Relaxed structures: TaNb2N3

In TaNb2N3, every N atom was replaced by C or P. Each began in the structure of TaNb2N3, and the atoms and the lattice relaxed within its symmetry.

TaNb2C3 (Cm), relaxed in r2SCAN (VASP):
{"group": "Cm", "cell": {"a": 7.801, "b": 3.055, "c": 6.02, "beta": 104.38}, "sites": [["C", "2a", 0.1111, 0, 0.7766], ["C", "2a", 0.2787, 0.5, 0.4481], ["C", "2a", 0.4438, 0, 0.1083], ["Nb", "2a", 0.0564, 0, 0.3875], ["Nb", "2a", 0.2216, 0.5, 0.0566], ["Ta", "2a", 0.3884, 0, 0.723]]}

TaNb2C3 (Cm), relaxed in PBEsol (VASP):
{"group": "Cm", "cell": {"a": 7.76, "b": 3.027, "c": 5.968, "beta": 103.91}, "sites": [["C", "2a", 0.1111, 0, 0.7772], ["C", "2a", 0.2783, 0.5, 0.4467], ["C", "2a", 0.444, 0, 0.1093], ["Nb", "2a", 0.056, 0, 0.3879], ["Nb", "2a", 0.2219, 0.5, 0.0563], ["Ta", "2a", 0.3887, 0, 0.7226]]}

TaNb2P3 (Cm), relaxed in r2SCAN (VASP):
{"group": "Cm", "cell": {"a": 8.796, "b": 3.327, "c": 6.652, "beta": 100.97}, "sites": [["Nb", "2a", 0.0558, 0, 0.3887], ["Nb", "2a", 0.2224, 0.5, 0.0552], ["P", "2a", 0.1105, 0, 0.7775], ["P", "2a", 0.2781, 0.5, 0.445], ["P", "2a", 0.4446, 0, 0.1109], ["Ta", "2a", 0.3885, 0, 0.7228]]}

TaNb2P3 (Cm), relaxed in PBEsol (VASP):
{"group": "Cm", "cell": {"a": 8.75, "b": 3.287, "c": 6.593, "beta": 100.37}, "sites": [["Nb", "2a", 0.0557, 0, 0.3888], ["Nb", "2a", 0.2225, 0.5, 0.0552], ["P", "2a", 0.1107, 0, 0.7777], ["P", "2a", 0.2779, 0.5, 0.4444], ["P", "2a", 0.4447, 0, 0.1113], ["Ta", "2a", 0.3885, 0, 0.7227]]}

TaNb2P3 (Cm), relaxed in PBE (CP2K):
{"group": "Cm", "cell": {"a": 8.833, "b": 3.332, "c": 6.67, "beta": 100.73}, "sites": [["Nb", "2a", 0.0559, 0, 0.3886], ["Nb", "2a", 0.2225, 0.5, 0.0552], ["P", "2a", 0.1103, 0, 0.7772], ["P", "2a", 0.2785, 0.5, 0.4457], ["P", "2a", 0.4446, 0, 0.1104], ["Ta", "2a", 0.3883, 0, 0.7229]]}

TaNb2C3 (Cm), held on the lattice of TaNb2N3, relaxed in r2SCAN (VASP):
{"group": "Cm", "cell": {"a": 7.7, "b": 2.948, "c": 5.864, "beta": 102.12}, "sites": [["C", "2a", 0.1109, 0, 0.7773], ["C", "2a", 0.2786, 0.5, 0.4466], ["C", "2a", 0.4439, 0, 0.1094], ["Nb", "2a", 0.0558, 0, 0.3882], ["Nb", "2a", 0.2219, 0.5, 0.0561], ["Ta", "2a", 0.3889, 0, 0.7225]]}

TaNb2C3 (Cm), held on the lattice of TaNb2N3, relaxed in PBEsol (VASP):
{"group": "Cm", "cell": {"a": 7.651, "b": 2.931, "c": 5.828, "beta": 102.15}, "sites": [["C", "2a", 0.1112, 0, 0.7775], ["C", "2a", 0.2782, 0.5, 0.4458], ["C", "2a", 0.444, 0, 0.1099], ["Nb", "2a", 0.0558, 0, 0.3882], ["Nb", "2a", 0.222, 0.5, 0.0561], ["Ta", "2a", 0.3889, 0, 0.7224]]}

TaNb2C3 (Cm), held on the lattice of TaNb2N3, relaxed in PBE (CP2K):
{"group": "Cm", "cell": {"a": 7.734, "b": 2.962, "c": 5.892, "beta": 102.17}, "sites": [["C", "2a", 0.1106, 0, 0.7767], ["C", "2a", 0.2792, 0.5, 0.4487], ["C", "2a", 0.4436, 0, 0.1079], ["Nb", "2a", 0.0561, 0, 0.3881], ["Nb", "2a", 0.2218, 0.5, 0.0559], ["Ta", "2a", 0.3887, 0, 0.7227]]}
